Relaxed structures: K2PtC2

One point defect at a time was put into K2PtC2: Pt vacancy; O interstitial. The perfect cell has 30 atoms. Its lattice was held, and the atoms relaxed.

K2PtC2 (P-3m1), relaxed in PBE (CP2K):
{"group": "P-3m1", "cell": {"a": 5.23, "c": 5.232}, "sites": [["C", "2c", 0, 0, 0.1218], ["K", "2d", "1/3", "2/3", 0.2274], ["Pt", "1b", 0, 0, 0.5]]}

A neutral Pt vacancy in K2PtC2 (P-3m1), 30-atom cell, relaxed in r2SCAN (VASP):
{"group": "P-31m", "cell": {"a": 8.898, "c": 10.395}, "sites": [["C", "2e", 0, 0, 0.1893], ["C", "2e", 0, 0, 0.3109], ["C", "4h", "1/3", "2/3", 0.1892], ["C", "4h", "1/3", "2/3", 0.3108], ["K", "6k", 0, 0.3228, 0.6358], ["K", "6k", 0, 0.3332, 0.1378], ["Pt", "1a", 0, 0, 0], ["Pt", "2c", "1/3", "2/3", 0], ["Pt", "2d", "1/3", "2/3", 0.5]]}

A neutral Pt vacancy in K2PtC2 (P-3m1), 30-atom cell, relaxed in PBEsol (Quantum ESPRESSO):
{"group": "P-31m", "cell": {"a": 8.801, "c": 10.356}, "sites": [["C", "2e", 0, 0, 0.1889], ["C", "2e", 0, 0, 0.3116], ["C", "4h", "1/3", "2/3", 0.1886], ["C", "4h", "1/3", "2/3", 0.3114], ["K", "6k", 0, 0.3218, 0.6342], ["K", "6k", 0, 0.3333, 0.1367], ["Pt", "1a", 0, 0, 0], ["Pt", "2c", "1/3", "2/3", 0], ["Pt", "2d", "1/3", "2/3", 0.5]]}

A neutral Pt vacancy in K2PtC2 (P-3m1), 30-atom cell, relaxed in PBE (CP2K):
{"group": "P-31m", "cell": {"a": 9.058, "c": 10.463}, "sites": [["C", "2e", 0, 0, 0.1892], ["C", "2e", 0, 0, 0.311], ["C", "4h", "1/3", "2/3", 0.1891], ["C", "4h", "1/3", "2/3", 0.311], ["K", "6k", 0, 0.3208, 0.6339], ["K", "6k", 0, 0.3336, 0.1352], ["Pt", "1a", 0, 0, 0], ["Pt", "2c", "1/3", "2/3", 0], ["Pt", "2d", "1/3", "2/3", 0.5]]}

A neutral O interstitial in K2PtC2 (P-3m1), 30-atom cell, relaxed in r2SCAN (VASP):
31
Lattice="7.7063 4.4492 0 0 -8.8985 0 0 0 -10.3953" pbc="T T T"
C 0 -8.284 -9.754
C 2.63 -4.427 -9.782
C 5.076 0.022 -9.782
O 0 -7.015 -9.321
K 0 -3.129 -9.279
K 2.623 -7.348 -9.232
K 5.083 -2.899 -9.232
Pt 2.622 -4.462 -7.812
Pt 5.084 -0.013 -7.812
Pt 0 -0.255 -7.723
K 0 -6.069 -6.784
K 2.611 -1.597 -6.327
K 5.096 2.852 -6.327
C 2.588 -4.542 -5.848
C 0 -0.271 -5.766
C 5.118 -0.093 -5.848
C 2.606 -4.561 -4.584
C 5.101 -0.112 -4.584
C 0 -0.243 -4.491
K 0 -3.218 -4.199
K 5.18 -3.066 -4.054
K 2.526 1.383 -4.054
Pt 2.606 -4.522 -2.619
Pt 5.1 -0.073 -2.619
Pt 0 -0.267 -2.478
K 0 -5.91 -1.255
K 2.623 -1.56 -1.125
K 5.083 2.889 -1.125
C 0 -8.82 -0.569
C 2.609 -4.463 -0.65
C 5.097 -0.013 -0.65

A neutral O interstitial in K2PtC2 (P-3m1), 30-atom cell, relaxed in PBEsol (Quantum ESPRESSO):
31
Lattice="7.6215 4.4003 0 0 -8.8005 0 0 0 -10.3563" pbc="T T T"
C 0 -8.173 -9.727
C 2.601 -4.381 -9.738
C 5.021 0.019 -9.738
O 0 -6.919 -9.282
K 2.601 -7.268 -9.182
K 0 -3.099 -9.226
K 5.02 -2.868 -9.182
Pt 2.592 -4.412 -7.781
Pt 5.029 -0.012 -7.781
Pt 0 -0.243 -7.714
K 0 -5.993 -6.745
K 2.581 -1.577 -6.315
K 5.041 2.823 -6.315
C 2.559 -4.491 -5.83
C 0 -0.263 -5.768
C 5.062 -0.091 -5.83
C 2.576 -4.514 -4.559
C 5.045 -0.113 -4.559
C 0 -0.237 -4.484
K 0 -3.181 -4.159
K 5.122 -3.035 -4.022
K 2.5 1.365 -4.022
Pt 2.577 -4.478 -2.607
Pt 5.045 -0.078 -2.607
Pt 0 -0.267 -2.486
K 0 -5.856 -1.256
K 2.59 -1.549 -1.133
K 5.032 2.852 -1.133
C 2.581 -4.419 -0.651
C 5.041 -0.019 -0.651
C 0 -8.727 -0.579

A neutral O interstitial in K2PtC2 (P-3m1), 30-atom cell, relaxed in PBE (CP2K):
31
Lattice="7.8444 4.5289 0 0 -9.0579 0 0 0 -10.4633" pbc="T T T"
C 2.683 -4.497 -9.855
C 5.161 0.032 -9.855
C 0 -8.493 -9.777
O 0 -7.176 -9.421
K 2.656 -7.477 -9.282
K 0 -3.168 -9.3
K 5.188 -2.948 -9.282
Pt 2.672 -4.531 -7.874
Pt 5.172 -0.002 -7.874
Pt 0 -0.258 -7.748
K 0 -6.163 -6.876
K 2.664 -1.616 -6.403
K 5.18 2.913 -6.403
C 2.638 -4.612 -5.897
C 5.206 -0.083 -5.897
C 0 -0.281 -5.77
C 2.653 -4.639 -4.623
C 5.192 -0.11 -4.623
C 0 -0.25 -4.484
K 0 -3.278 -4.206
K 5.275 -3.117 -4.05
K 2.57 1.412 -4.05
Pt 2.655 -4.603 -2.646
Pt 5.189 -0.074 -2.646
Pt 0 -0.277 -2.463
K 0 -5.993 -1.275
K 2.68 -1.599 -1.156
K 5.165 2.93 -1.156
C 2.664 -4.538 -0.665
C 5.18 -0.009 -0.665
C 0 -9.018 -0.546
